Relaxed structures: PbTe

Superlattices of PbTe and SnTe were built with (0001) interfaces. Each has n planes of Pb and then n of Sn, and n was varied. Each stands free: its atoms and lattice relaxed, so the two kinds of layer share one in-plane lattice. The two pure crystals are given unstrained, in the same structure.

SnPbTe2 (P-3m1), 1 + 1 superlattice, relaxed in r2SCAN (VASP):
{"group": "P-3m1", "cell": {"a": 4.475, "c": 7.899}, "sites": [["Pb", "1b", 0, 0, 0.5], ["Sn", "1a", 0, 0, 0], ["Te", "2d", "1/3", "2/3", 0.2429]]}

SnPbTe2 (P-3m1), 1 + 1 superlattice, relaxed in PBEsol (VASP):
{"group": "P-3m1", "cell": {"a": 4.4, "c": 7.821}, "sites": [["Pb", "1b", 0, 0, 0.5], ["Sn", "1a", 0, 0, 0], ["Te", "2d", "1/3", "2/3", 0.2426]]}

SnPbTe2 (P-3m1), 1 + 1 superlattice, relaxed in LDA (GPAW):
{"group": "P-3m1", "cell": {"a": 4.338, "c": 7.76}, "sites": [["Pb", "1b", 0, 0, 0.5], ["Sn", "1a", 0, 0, 0], ["Te", "2d", "1/3", "2/3", 0.2428]]}

SnPbTe2 (P-6m2), 2 + 2 superlattice, relaxed in r2SCAN (VASP):
{"group": "P-6m2", "cell": {"a": 4.475, "c": 15.794}, "sites": [["Pb", "2i", "2/3", "1/3", 0.3729], ["Sn", "2i", "2/3", "1/3", 0.1229], ["Te", "1a", 0, 0, 0], ["Te", "1b", 0, 0, 0.5], ["Te", "2h", "1/3", "2/3", 0.2441]]}

SnPbTe2 (P-6m2), 2 + 2 superlattice, relaxed in PBEsol (VASP):
{"group": "P-6m2", "cell": {"a": 4.4, "c": 15.647}, "sites": [["Pb", "2i", "2/3", "1/3", 0.3728], ["Sn", "2i", "2/3", "1/3", 0.1227], ["Te", "1a", 0, 0, 0], ["Te", "1b", 0, 0, 0.5], ["Te", "2h", "1/3", "2/3", 0.2437]]}

SnPbTe2 (P-3m1), 3 + 3 superlattice, relaxed in r2SCAN (VASP):
{"group": "P-3m1", "cell": {"a": 4.474, "c": 23.697}, "sites": [["Pb", "1b", 0, 0, 0.5], ["Pb", "2c", 0, 0, 0.3305], ["Sn", "1a", 0, 0, 0], ["Sn", "2c", 0, 0, 0.1638], ["Te", "2d", "1/3", "2/3", 0.2445], ["Te", "2d", "1/3", "2/3", 0.5849], ["Te", "2d", "1/3", "2/3", 0.9182]]}

SnPbTe2 (P-3m1), 3 + 3 superlattice, relaxed in PBEsol (VASP):
{"group": "P-3m1", "cell": {"a": 4.403, "c": 23.43}, "sites": [["Pb", "1b", 0, 0, 0.5], ["Pb", "2c", 0, 0, 0.3303], ["Sn", "1a", 0, 0, 0], ["Sn", "2c", 0, 0, 0.1636], ["Te", "2d", "1/3", "2/3", 0.2439], ["Te", "2d", "1/3", "2/3", 0.5851], ["Te", "2d", "1/3", "2/3", 0.9185]]}

SnPbTe2 (P-6m2), 4 + 4 superlattice, relaxed in r2SCAN (VASP):
{"group": "P-6m2", "cell": {"a": 4.474, "c": 31.588}, "sites": [["Pb", "2i", "2/3", "1/3", 0.3093], ["Pb", "2i", "2/3", "1/3", 0.4364], ["Sn", "2i", "2/3", "1/3", 0.0614], ["Sn", "2i", "2/3", "1/3", 0.1842], ["Te", "1c", "1/3", "2/3", 0], ["Te", "1d", "1/3", "2/3", 0.5], ["Te", "2g", 0, 0, 0.1226], ["Te", "2g", 0, 0, 0.3727], ["Te", "2h", "1/3", "2/3", 0.2446]]}

SnPbTe2 (P-6m2), 4 + 4 superlattice, relaxed in PBEsol (VASP):
{"group": "P-6m2", "cell": {"a": 4.405, "c": 31.189}, "sites": [["Pb", "2i", "2/3", "1/3", 0.3089], ["Pb", "2i", "2/3", "1/3", 0.4363], ["Sn", "2i", "2/3", "1/3", 0.0613], ["Sn", "2i", "2/3", "1/3", 0.1838], ["Te", "1c", "1/3", "2/3", 0], ["Te", "1d", "1/3", "2/3", 0.5], ["Te", "2g", 0, 0, 0.122], ["Te", "2g", 0, 0, 0.3721], ["Te", "2h", "1/3", "2/3", 0.2437]]}

SnTe (P63/mmc), relaxed in r2SCAN (VASP):
{"group": "P6_3/mmc", "cell": {"a": 4.399, "c": 7.869}, "sites": [["Sn", "2a", 0, 0, 0], ["Te", "2c", "1/3", "2/3", 0.25]]}

SnTe (P63/mmc), relaxed in LDA (GPAW):
{"group": "P6_3/mmc", "cell": {"a": 4.254, "c": 7.766}, "sites": [["Sn", "2a", 0, 0, 0], ["Te", "2c", "1/3", "2/3", 0.25]]}
